Computed properties of FeCoPBr (Pmm2)

The starting structure is that of FeSe (P4/nmm), with Se replaced by equal parts of P and Br and half of the Fe replaced by Co in one ordered arrangement.

VASP relaxed the cell in rev-vdW-DF2, with PBE PAW potentials (P, Fe, Co, Br), a 450 eV cutoff, Gaussian smearing of 0.1 eV. A copy was also relaxed with r2SCAN+rVV10 (VASP).

Computing times, on virtual CPUs of a shared Intel Xeon server
Method | k-points | One run
rev-vdW-DF2 (VASP) | 11×11×8 | 74 s on 2 CPUs
r2SCAN+rVV10 (VASP) | 11×11×8 | 1.8 min on 16 CPUs
One run is the wall time to compute the 4-atom cell from scratch, at fixed geometry with those k-points, plus any analysis of its bands, orbitals and charges, which differs between methods.

The properties listed below are for a state with no moment on Co or Fe. The formation energy's elemental references include the Br2 molecule and orthorhombic P. The Fermi velocity is from interpolated bands, which at times puts it 10 to 20% too low. The density of states is a broadened average over interpolated bands, and can be 20% or more from the value at the Fermi level itself. The k-mesh alone can make changes of about 3% in the density of states, so its trend here is hardly resolved.

{"space_group": "Pmm2 (No. 25)", "abc_angstrom": [3.604, 3.679, 5.192], "angles": [90, 90, 90], "sites": [["P", "1c", 0.5, 0, 0.2416], ["Fe", "1a", 0, 0, 0.0057], ["Co", "1d", 0.5, 0.5, 0.0231], ["Br", "1b", 0, 0.5, 0.7296]]}

Property | Method and value
Formation energy (eV/atom) | rev-vdW-DF2 gives −0.109, r2SCAN+rVV10 gives 0.077
Volume per atom (Å³) | rev-vdW-DF2 gives 17.21, r2SCAN+rVV10 gives 17.20
Density of states at E_F (states/eV per atom) | rev-vdW-DF2 gives 0.70, r2SCAN+rVV10 gives 0.64
Mean Fermi velocity (10⁵ m/s) | rev-vdW-DF2 gives 2.2, r2SCAN+rVV10 gives 2.4

It has no band gap in rev-vdW-DF2, and the states at the Fermi level are mainly Fe d and Co d.